Tetragonal IrNiSi2 from first principles

IrNiSi2 was derived from PdNiSi2 (Pmm2; itself made from NiSi by substitution) by replacing Pd by Ir.

How was it computed?
We optimised the atoms and lattice with plane-wave PBEsol in VASP, keeping the symmetry. For comparison we relaxed it with the machine-learned potential PET-OMat-S and r2SCAN (VASP).

Computing times, on virtual CPUs of a shared server
Method | k-points | One run
PBEsol (VASP) | 11×11×7 | 38 s on 1 CPU
r2SCAN (VASP) | 11×11×7 | 2.2 min on 2 CPUs
PET-OMat-S | n/a | 1.1 s on 1 CPU
One run is the wall time to compute the 4-atom cell from scratch, at fixed geometry with those k-points, plus any analysis of its bands, orbitals and charges, which differs between methods.

A machine-learned potential finds that this structure, once disturbed, distorts and gains at least 12 meV per atom. The density of states is a broadened average over interpolated bands, and can be 20% or more from the value at the Fermi level itself. The properties listed below are for a state with no moment on Ni.

Where are the atoms?
The crystal is tetragonal (P4mm). Its primitive cell in JSON:
{"lattice_angstrom": [[3.2039, 0.0, 0.0], [0.0, 3.2039, 0.0], [0.0, 0.0, 4.9018]], "species": ["Si", "Si", "Ni", "Ir"], "fractional": [[0.0, 0.0, 0.1634], [0.5, 0.5, 0.8534], [0.5, 0.5, 0.3203], [0.0, 0.0, 0.6629]]}

What is known of its stability?
At 0 K, PBEsol finds it unstable against strain, though PBEsol in the program Quantum ESPRESSO finds no imaginary vibration at the zone centre.

What does the calculation predict?
Formation energy (eV/atom): PBEsol gives −0.563, PET-OMat-S gives −0.485, r2SCAN gives −0.475
Volume per atom (Å³): PBEsol gives 12.58, PET-OMat-S gives 12.92, r2SCAN gives 12.68
Density of states at E_F (states/eV per atom): PBEsol gives 0.41, r2SCAN gives 0.37
Highest phonon at Γ (cm⁻¹): PBEsol gives 410, PET-OMat-S gives 394

It has no band gap in PBEsol.